CsRbFCl (P4/mmm)

The starting structure is that of CsF (Fm-3m), with 1/2 of the Cs replaced by Rb and 1/2 of the F replaced by Cl in one ordered arrangement.

Method
Quantum ESPRESSO relaxed the cell in PBEsol, with PseudoDojo 0.4.1 norm-conserving PBEsol pseudopotentials, cutoffs of 80 Ry for the orbitals and 320 Ry for the density, and Gaussian smearing of 0.02 eV. That geometry also served for G0W0@PBEsol (VASP). A copy was also relaxed with the machine-learned potential PET-MAD-S 1.6.

Computing times, on virtual CPUs of a shared server
Method | k-points | One run
PBEsol (Quantum ESPRESSO) | 6×6×5 | 2.6 min on 1 CPU
HSE06@PBE (GPAW) | 4×4×3 | not given
G0W0@PBEsol (VASP) | 3×3×2 | not given
PET-MAD-S 1.6 | n/a | under 1 s on 1 CPU
One run is the wall time to compute the 4-atom cell from scratch, at fixed geometry with those k-points, plus any analysis of its bands, orbitals and charges, which differs between methods.

A machine-learned potential finds that this structure, once disturbed, distorts and gains at least 39 meV per atom. The G0W0@PBEsol gap is rough, as its k-mesh is coarse.

Structure
The crystal is tetragonal, P4/mmm (No. 123), with a = 4.631 Å, c = 6.188 Å. Its sites are F 1b (0, 0, 1/2); Cl 1c (1/2, 1/2, 0); Rb 1d (1/2, 1/2, 1/2); Cs 1a (0, 0, 0).

Properties
Band gap (eV): PBEsol gives 4.50, G0W0@PBEsol gives 7.48
Formation energy (eV/atom): PBEsol gives −2.243, PET-MAD-S 1.6 gives −2.440
Volume per atom (Å³): PBEsol gives 33.17, PET-MAD-S 1.6 gives 34.27
Bulk modulus (GPa): PET-MAD-S 1.6 gives 18
Harmonic-mean electron mass (m_e): PBEsol gives 0.459
Highest TO phonon at Γ (cm⁻¹): PBEsol gives 172, PET-MAD-S 1.6 gives 174

In PBEsol the gap is nearly direct; the valence edge is mainly F p; the conduction edge is mainly Rb s and Cs s. mBJ in the program VASP has no result, as it failed a test of convergence.

Stability
At 0 K, PBEsol finds it unstable, with imaginary vibration at the zone centre (down to 82i cm⁻¹).